Relaxed structures: MgIrP

In MgIrP, one Ir atom in 8 was replaced by Fe, Rh or Pt. All runs used one cell of 24 atoms, in which the atoms and the lattice relaxed.

MgIrP (P21/c), relaxed in r2SCAN+rVV10 (our DFT code):
{"group": "P2_1/c", "cell": {"a": 5.32, "b": 5.148, "c": 7.484, "beta": 116.3}, "sites": [["Ir", "4e", 0.3745, 0.1172, 0.8055], ["Mg", "4e", 0.2111, 0.6103, 0.8842], ["P", "4e", 0.2042, 0.1136, 0.0361]]}

MgIrP (P21/c), relaxed in mBEEF (VASP):
{"group": "P2_1/c", "cell": {"a": 5.259, "b": 5.148, "c": 7.409, "beta": 116.2}, "sites": [["Ir", "4e", 0.3769, 0.1154, 0.8046], ["Mg", "4e", 0.2133, 0.6099, 0.8852], ["P", "4e", 0.2012, 0.1136, 0.0347]]}

Fe substituting for Ir in MgIrP (P21/c), 1 in 8, relaxed in r2SCAN (our DFT code):
24
Lattice="5.3226 5.1713 0.0502 -5.3146 5.1632 -0.0146 -3.2975 0.0208 6.6261" pbc="T T T"
P -4.263 5.805 0.134
P 0.955 5.753 0.272
Mg -1.45 2.058 0.725
Mg -1.516 7.187 0.765
Ir -2.632 4.575 1.304
Ir 2.671 4.591 1.349
Ir 0.988 1.965 2.038
Ir 0.992 7.156 2.066
Mg -5.443 4.601 2.479
Mg -0.16 4.582 2.606
P -2.596 3.141 3.088
P -2.637 8.341 3.113
P -0.668 1.886 3.631
P -0.692 7.205 3.593
Mg -3.137 5.729 4.065
Mg 2.212 5.734 4.135
Ir -4.311 3.237 4.6
Ir -4.309 8.306 4.668
Fe -5.955 5.787 5.371
Ir -0.662 5.782 5.365
Mg -1.794 3.191 5.865
Mg -1.812 8.341 5.938
P -4.315 4.705 6.337
P 1.061 4.605 6.432

Fe substituting for Ir in MgIrP (P21/c), 1 in 8, relaxed in PBEsol (our DFT code):
24
Lattice="5.2916 5.1559 0.0615 -5.2848 5.1493 -0.0266 -3.264 0.0208 6.5991" pbc="T T T"
P -4.252 5.788 0.116
P 0.947 5.747 0.251
Mg -1.447 2.049 0.722
Mg -1.507 7.167 0.757
Ir -2.635 4.574 1.306
Ir 2.641 4.591 1.362
Ir 1 1.974 2.022
Ir 1.013 7.151 2.043
Mg -5.417 4.593 2.483
Mg -0.148 4.566 2.591
P -2.565 3.143 3.089
P -2.61 8.325 3.112
P -0.663 1.88 3.611
P -0.683 7.168 3.556
Mg -3.114 5.712 4.044
Mg 2.204 5.72 4.123
Ir -4.292 3.209 4.591
Ir -4.288 8.274 4.659
Ir -0.623 5.75 5.329
Fe -5.9 5.761 5.329
Mg -1.776 3.178 5.853
Mg -1.776 8.325 5.902
P -4.276 4.682 6.321
P 1.08 4.585 6.436

Fe substituting for Ir in MgIrP (P21/c), 1 in 8, relaxed in r2SCAN+rVV10 (our DFT code):
24
Lattice="5.3049 5.1498 0.0558 -5.2969 5.1419 -0.0203 -3.2794 0.0208 6.6087" pbc="T T T"
P -4.254 5.782 0.123
P 0.951 5.734 0.262
Mg -1.447 2.048 0.723
Mg -1.512 7.157 0.762
Ir -2.629 4.56 1.305
Ir 2.657 4.579 1.355
Ir 0.992 1.964 2.029
Ir 0.998 7.133 2.055
Mg -5.425 4.583 2.475
Mg -0.154 4.561 2.597
P -2.579 3.132 3.087
P -2.622 8.31 3.112
P -0.665 1.875 3.617
P -0.688 7.169 3.574
Mg -3.123 5.706 4.052
Mg 2.205 5.712 4.129
Ir -4.298 3.217 4.592
Ir -4.295 8.268 4.66
Fe -5.926 5.757 5.347
Ir -0.645 5.751 5.345
Mg -1.782 3.178 5.854
Mg -1.794 8.31 5.919
P -4.292 4.682 6.325
P 1.07 4.582 6.431

Fe substituting for Ir in MgIrP (P21/c), 1 in 8, relaxed in mBEEF (VASP):
24
Lattice="5.2432 5.145 0.0517 -5.2413 5.1433 -0.0244 -3.2427 0.0176 6.5544" pbc="T T T"
P -4.231 5.769 0.115
P 0.928 5.727 0.25
Mg -1.445 2.05 0.711
Mg -1.504 7.155 0.746
Ir -2.618 4.569 1.294
Ir 2.613 4.577 1.344
Ir 0.994 1.969 2.006
Ir 1 7.138 2.027
Mg -5.359 4.586 2.461
Mg -0.144 4.561 2.574
P -2.536 3.132 3.065
P -2.583 8.303 3.087
P -0.691 7.163 3.533
P -0.674 1.891 3.571
Mg -3.097 5.701 4.009
Mg 2.166 5.706 4.081
Ir -4.26 3.202 4.555
Ir -4.261 8.263 4.616
Ir -0.626 5.738 5.294
Fe -5.861 5.751 5.289
Mg -1.763 3.166 5.82
Mg -1.772 8.294 5.873
P -4.235 4.678 6.277
P 1.068 4.58 6.382

Fe substituting for Ir in MgIrP (P21/c), 1 in 8, relaxed in HSE06 (our DFT code):
24
Lattice="5.2868 5.1562 0.0369 -5.2856 5.1551 -0.0073 -3.2902 0.0192 6.6236" pbc="T T T"
P -4.247 5.783 0.145
P 0.944 5.737 0.269
Mg -1.455 2.057 0.737
Mg -1.52 7.166 0.757
Ir -2.626 4.566 1.304
Ir 2.648 4.57 1.33
Ir 0.979 1.959 2.041
Ir 0.981 7.143 2.061
Mg -5.413 4.594 2.485
Mg -0.16 4.576 2.59
P -2.578 3.13 3.088
P -2.625 8.311 3.105
P -0.679 1.894 3.627
P -0.696 7.187 3.588
Mg -3.139 5.717 4.073
Mg 2.182 5.716 4.125
Ir -4.293 3.23 4.592
Ir -4.294 8.296 4.654
Fe -5.95 5.766 5.375
Ir -0.668 5.766 5.364
Mg -1.798 3.173 5.861
Mg -1.8 8.325 5.919
P -4.309 4.702 6.329
P 1.047 4.601 6.418

Rh substituting for Ir in MgIrP (P21/c), 1 in 8, relaxed in r2SCAN (our DFT code):
24
Lattice="5.3293 5.1582 0.0079 -5.3508 5.1801 -0.0167 -3.3365 0.0012 6.704" pbc="T T T"
P -4.382 5.753 0.218
P 0.956 5.735 0.253
Mg -1.503 2.025 0.767
Mg -1.52 7.185 0.765
Ir -2.66 4.576 1.281
Ir 2.685 4.555 1.309
Ir 0.978 1.958 2.058
Ir 0.96 7.135 2.056
Mg -5.495 4.604 2.544
Mg -0.171 4.596 2.585
P -2.646 3.183 3.087
P -2.66 8.346 3.098
P -0.712 1.997 3.593
P -0.716 7.185 3.604
Mg -3.189 5.743 4.126
Mg 2.156 5.741 4.139
Ir -4.313 3.202 4.643
Ir -4.335 8.352 4.645
Rh -6.03 5.789 5.387
Ir -0.705 5.787 5.409
Mg -1.829 3.152 5.926
Mg -1.856 8.305 5.949
P -4.321 4.591 6.447
P 1.012 4.577 6.455

Rh substituting for Ir in MgIrP (P21/c), 1 in 8, relaxed in PBEsol (our DFT code):
24
Lattice="5.2964 5.1466 0.0204 -5.3171 5.1678 -0.0299 -3.2995 0.0006 6.6721" pbc="T T T"
P 0.948 5.734 0.233
P -4.357 5.75 0.189
Mg -1.496 2.02 0.759
Mg -1.51 7.169 0.754
Ir -2.661 4.58 1.289
Ir 2.65 4.56 1.328
Ir 0.996 1.971 2.035
Ir 0.981 7.136 2.032
Mg -5.455 4.596 2.529
Mg -0.16 4.585 2.575
P -2.615 3.184 3.091
P -2.63 8.335 3.099
P -0.703 1.98 3.565
P -0.706 7.153 3.568
Mg -3.164 5.729 4.101
Mg 2.151 5.727 4.125
Ir -4.296 3.178 4.633
Ir -4.316 8.319 4.633
Rh -5.959 5.758 5.337
Ir -0.666 5.754 5.369
Mg -1.804 3.142 5.905
Mg -1.821 8.29 5.918
P -4.276 4.571 6.431
P 1.027 4.557 6.455

Rh substituting for Ir in MgIrP (P21/c), 1 in 8, relaxed in r2SCAN+rVV10 (our DFT code):
24
Lattice="5.311 5.1367 0.0139 -5.332 5.1582 -0.0224 -3.3176 0.0013 6.6853" pbc="T T T"
P -4.37 5.733 0.204
P 0.951 5.717 0.243
Mg -1.5 2.015 0.765
Mg -1.515 7.154 0.761
Ir 2.669 4.544 1.317
Ir -2.656 4.564 1.284
Ir 0.984 1.958 2.047
Ir 0.967 7.112 2.044
Mg -5.472 4.586 2.534
Mg -0.165 4.577 2.578
P -2.63 3.174 3.088
P -2.644 8.316 3.098
P -0.709 1.983 3.577
P -0.712 7.15 3.585
Mg -3.175 5.719 4.113
Mg 2.152 5.717 4.131
Ir -4.3 3.181 4.636
Ir -4.322 8.311 4.637
Rh -5.996 5.757 5.361
Ir -0.689 5.755 5.388
Mg -1.815 3.138 5.912
Mg -1.838 8.273 5.931
P -4.296 4.567 6.437
P 1.019 4.553 6.452

Rh substituting for Ir in MgIrP (P21/c), 1 in 8, relaxed in mBEEF (VASP):
24
Lattice="5.2496 5.1365 0.0144 -5.2705 5.158 -0.027 -3.2758 -0.0014 6.626" pbc="T T T"
P -4.33 5.732 0.189
P 0.93 5.716 0.23
Mg -1.49 2.018 0.749
Mg -1.507 7.156 0.747
Ir -2.641 4.571 1.279
Ir 2.623 4.551 1.312
Ir 0.99 1.965 2.023
Ir 0.973 7.121 2.018
Mg -5.396 4.585 2.51
Mg -0.152 4.577 2.559
P -2.585 3.171 3.068
P -2.6 8.314 3.075
P -0.711 1.984 3.537
P -0.711 7.148 3.543
Mg -3.14 5.714 4.064
Mg 2.117 5.714 4.086
Ir -4.262 3.171 4.597
Ir -4.283 8.303 4.595
Rh -5.915 5.747 5.302
Ir -0.663 5.743 5.333
Mg -1.785 3.134 5.869
Mg -1.808 8.266 5.884
P -4.235 4.567 6.386
P 1.021 4.552 6.404

Rh substituting for Ir in MgIrP (P21/c), 1 in 8, relaxed in HSE06 (our DFT code):
24
Lattice="5.3013 5.1456 0.0083 -5.323 5.1679 -0.0162 -3.3191 0.0018 6.6867" pbc="T T T"
P -4.364 5.731 0.222
P 0.949 5.715 0.251
Mg -1.499 2.022 0.767
Mg -1.514 7.169 0.762
Ir 2.666 4.546 1.303
Ir -2.651 4.569 1.277
Ir 0.977 1.957 2.055
Ir 0.961 7.119 2.052
Mg -5.464 4.597 2.542
Mg -0.165 4.588 2.575
P -2.63 3.169 3.08
P -2.644 8.32 3.089
P -0.71 2.002 3.589
P -0.714 7.174 3.594
Mg -3.178 5.728 4.117
Mg 2.143 5.725 4.128
Ir -4.294 3.19 4.629
Ir -4.315 8.333 4.63
Rh -5.997 5.774 5.377
Ir -0.697 5.771 5.397
Mg -1.819 3.142 5.911
Mg -1.839 8.285 5.93
P -4.3 4.586 6.428
P 1.008 4.572 6.439

Pt substituting for Ir in MgIrP (P21/c), 1 in 8, relaxed in r2SCAN (our DFT code):
24
Lattice="5.3285 5.1669 -0.0131 -5.3416 5.1803 -0.0083 -3.3518 -0.0097 6.7597" pbc="T T T"
P 0.961 5.753 0.248
P -4.411 5.751 0.259
Mg -1.527 1.999 0.794
Mg -1.523 7.173 0.801
Ir -2.661 4.567 1.284
Ir 2.692 4.554 1.296
Ir 0.984 1.967 2.069
Ir 0.955 7.136 2.065
Mg -5.487 4.591 2.563
Mg -0.164 4.601 2.58
P -2.653 3.193 3.102
P -2.644 8.367 3.115
P -0.709 2.02 3.588
P -0.71 7.167 3.632
Mg -3.204 5.757 4.171
Mg 2.115 5.764 4.167
Ir -4.303 3.206 4.67
Ir -4.323 8.377 4.657
Pt -6.034 5.779 5.397
Ir -0.725 5.782 5.445
Mg -1.834 3.164 5.959
Mg -1.866 8.293 5.98
P -4.302 4.527 6.531
P 0.992 4.56 6.487

Pt substituting for Ir in MgIrP (P21/c), 1 in 8, relaxed in PBEsol (our DFT code):
24
Lattice="5.2889 5.1501 0.0042 -5.3037 5.1651 -0.0294 -3.3031 -0.0117 6.7281" pbc="T T T"
P -4.377 5.749 0.212
P 0.948 5.746 0.228
Mg -1.514 1.996 0.781
Mg -1.509 7.154 0.781
Ir -2.668 4.569 1.298
Ir 2.651 4.556 1.32
Ir 1.006 1.979 2.044
Ir 0.978 7.131 2.042
Mg -5.438 4.579 2.536
Mg -0.153 4.586 2.575
P -2.618 3.193 3.109
P -2.611 8.349 3.115
P -0.7 2 3.551
P -0.699 7.132 3.593
Mg -3.167 5.736 4.14
Mg 2.119 5.741 4.154
Ir -4.304 8.33 4.644
Ir -4.284 3.177 4.664
Pt -5.934 5.74 5.335
Ir -0.677 5.747 5.406
Mg -1.8 3.147 5.94
Mg -1.825 8.272 5.953
P -4.249 4.501 6.523
P 1.012 4.534 6.49

Pt substituting for Ir in MgIrP (P21/c), 1 in 8, relaxed in r2SCAN+rVV10 (our DFT code):
24
Lattice="5.305 5.1422 -0.0046 -5.3183 5.1557 -0.0191 -3.3248 -0.0111 6.7414" pbc="T T T"
P -4.392 5.732 0.234
P 0.952 5.732 0.236
Mg -1.52 1.99 0.788
Mg -1.515 7.139 0.792
Ir 2.672 4.54 1.307
Ir -2.661 4.552 1.29
Ir 0.993 1.965 2.057
Ir 0.964 7.109 2.054
Mg -5.457 4.569 2.548
Mg -0.157 4.577 2.574
P -2.633 3.183 3.104
P -2.624 8.333 3.114
P -0.705 2.003 3.567
P -0.704 7.125 3.61
Mg -3.184 5.729 4.156
Mg 2.115 5.735 4.16
Ir -4.307 8.327 4.648
Ir -4.288 3.182 4.664
Pt -5.98 5.741 5.363
Ir -0.702 5.747 5.424
Mg -1.815 3.144 5.947
Mg -1.842 8.257 5.962
P -4.269 4.497 6.527
P 1.002 4.531 6.487

Pt substituting for Ir in MgIrP (P21/c), 1 in 8, relaxed in mBEEF (VASP):
24
Lattice="5.2381 5.14 -0.0013 -5.2516 5.1538 -0.0304 -3.2736 -0.0164 6.6799" pbc="T T T"
P -4.339 5.732 0.199
P 0.928 5.727 0.223
Mg -1.505 1.996 0.771
Mg -1.503 7.138 0.768
Ir 2.623 4.547 1.302
Ir -2.652 4.56 1.294
Ir 1 1.97 2.031
Ir 0.972 7.113 2.027
Mg -5.375 4.567 2.515
Mg -0.145 4.573 2.556
P -2.585 3.176 3.087
P -2.578 8.322 3.084
P -0.705 1.997 3.525
P -0.703 7.122 3.564
Mg -3.143 5.718 4.101
Mg 2.09 5.728 4.117
Ir -4.249 3.169 4.626
Ir -4.265 8.309 4.602
Pt -5.863 5.728 5.293
Ir -0.67 5.732 5.367
Mg -1.779 3.133 5.9
Mg -1.801 8.249 5.913
P 1.009 4.527 6.437
P -4.207 4.497 6.475

Pt substituting for Ir in MgIrP (P21/c), 1 in 8, relaxed in HSE06 (our DFT code):
24
Lattice="5.2968 5.1535 -0.0088 -5.3143 5.1715 -0.0141 -3.3268 -0.0092 6.7376" pbc="T T T"
P 0.95 5.734 0.245
P -4.393 5.734 0.254
Mg -1.519 1.999 0.786
Mg -1.518 7.16 0.797
Ir 2.67 4.549 1.295
Ir -2.652 4.561 1.277
Ir 0.983 1.966 2.067
Ir 0.954 7.122 2.061
Mg -5.455 4.586 2.553
Mg -0.16 4.593 2.572
P -2.634 3.181 3.09
P -2.628 8.345 3.102
P -0.707 2.021 3.578
P -0.711 7.156 3.617
Mg -3.186 5.745 4.153
Mg 2.102 5.749 4.154
Ir -4.304 8.357 4.637
Ir -4.282 3.196 4.65
Pt -5.989 5.764 5.377
Ir -0.712 5.766 5.428
Mg -1.818 3.156 5.942
Mg -1.851 8.272 5.961
P -4.268 4.524 6.51
P 0.994 4.554 6.471
